Computed properties of Co3Ni2 (R-3m)

The starting structure is a calculated one from the Alexandria database (agm003287141).

How was it computed?
We optimised the atoms and lattice with plane-wave r2SCAN in our DFT code, keeping the symmetry. For comparison we relaxed it with PBEsol (our DFT code) and the machine-learned potential MACE-MPA-0.

Computing times, on virtual CPUs of a shared AMD EPYC server
Method | k-points | One run
r2SCAN (our DFT code) | 18×18×18 | 2.1 min on 6 CPUs
r2SCAN (VASP) | 18×18×18 | not given
PBEsol (our DFT code) | 18×18×18 | 1.8 min on 2 CPUs
r2SCAN (our DFT code, second run) | 18×18×18 | 2.3 min on 2 CPUs
MACE-MPA-0 | n/a | under 1 s on 1 CPU
PBEsol+DMFT (w2dynamics) | 16×16×16 | not given
One run is the wall time to compute the 5-atom cell from scratch, at fixed geometry with those k-points, plus any analysis of its bands, orbitals and charges, which differs between methods. DMFT's k-points and times are for primitive cells, which can have fewer atoms, and one run covers its bands and all the iterations of its loop.

r2SCAN tends to overstate a metal's moments. The density of states is a broadened average over interpolated bands, and can be 20% or more from the value at the Fermi level itself. Bulk Co3Ni2 was computed with parallel spins. At its relaxed geometry under PBEsol, the lower of two antiparallel starts ends within 15 meV per magnetic atom, so the true order is left open.

Where are the atoms?
The crystal is trigonal (R-3m). Its primitive cell in JSON:
{"lattice_angstrom": [[1.2324, 2.1347, 0.0], [-1.2324, 2.1347, 0.0], [0.0, -1.4231, 10.1224]], "species": ["Co", "Co", "Co", "Ni", "Ni"], "fractional": [[0.0, 0.0, 0.0], [0.4, 0.4, 0.2001], [0.6, 0.6, 0.7999], [0.2001, 0.2001, 0.6002], [0.7999, 0.7999, 0.3998]]}

What does the calculation predict?
Property | Method and value
Formation energy (eV/atom) | r2SCAN gives −0.010, PBEsol gives 0.003, MACE-MPA-0 gives 0.006
Spin moment per atom (μB) | r2SCAN gives 1.39, PBEsol gives 1.22
Volume per atom (Å³) | r2SCAN gives 10.65, PBEsol gives 10.39, MACE-MPA-0 gives 10.91
Bulk modulus (GPa) | PBEsol gives 237, MACE-MPA-0 gives 205
Density of states at E_F (states/eV per atom) | r2SCAN gives 0.91, PBEsol gives 1.12

It has no band gap in r2SCAN, and the states at the Fermi level are mainly Co d and Ni d. Dynamical mean-field theory (PBEsol+DMFT in w2dynamics; U = 7.3 eV and J = 0.88 eV on Co d; U = 8.5 eV and J = 0.93 eV on Ni d) describes the paramagnet at 600 K. Such results depend on U and J. The paramagnet is a Fermi liquid. It has a mass enhancement of 2.2 and unscreened d moments of up to 0.8 μB.

What is known of its stability?
At 0 K, PBEsol finds no imaginary vibration at the zone centre.